Relaxed structures: SnSeS

In a sheet of SnSeS, every Sn atom was replaced by Ti or Zr. Each began in the structure of SnSeS, and the atoms and the in-plane lattice relaxed within its symmetry.

A sheet of SnSeS, relaxed in PBE (VASP):
9
Lattice="6.5525 0 0 -3.276 5.6745 0 0 0 16.2326" pbc="T T F"
Se 2.193 0 6.498
Se 5.456 1.884 6.498
S 2.181 3.789 6.663
Sn 3.253 1.932 8.117
Sn 0.012 3.763 8.117
Sn -3.265 5.654 8.117
S 1.088 1.885 9.573
S -2.177 3.783 9.573
Se 4.364 0.008 9.737

A sheet of TiSeS, relaxed in PBE (VASP):
9
Lattice="6.0118 0.0019 0 -3.0041 5.2034 0 0 0 16.1414" pbc="T T F"
Se 2.021 0.001 6.486
Se 5.001 1.722 6.486
S 1.996 3.485 6.676
Ti 2.98 1.782 8.087
Ti 0.016 3.447 8.086
Ti 3.02 5.182 8.086
S 0.993 1.718 9.461
S -1.983 3.469 9.461
Se 3.999 0.017 9.651

A sheet of ZrSeS, relaxed in PBE (VASP):
9
Lattice="6.4793 0.0019 0 -3.2378 5.6083 0 0 0 16.2821" pbc="T T F"
Se 2.178 0.001 6.525
Se 5.391 1.855 6.525
S 2.152 3.756 6.727
Zr 3.219 1.907 8.151
Zr 0.011 3.721 8.151
Zr -3.227 5.59 8.151
S 1.071 1.853 9.558
S -2.139 3.739 9.558
Se 4.31 0.018 9.758

A sheet of ZrSeS, held on the lattice of SnSeS, relaxed in PBE (VASP):
9
Lattice="6.5525 0 0 -3.2761 5.6746 0 0 0 16.2326" pbc="T T F"
Se 2.205 0 6.521
Se 5.45 1.874 6.521
S 2.174 3.801 6.724
Zr 3.253 1.931 8.128
Zr 0.011 3.762 8.128
Zr -3.264 5.655 8.128
S 1.082 1.873 9.514
S -2.163 3.783 9.514
Se 4.357 0.019 9.714
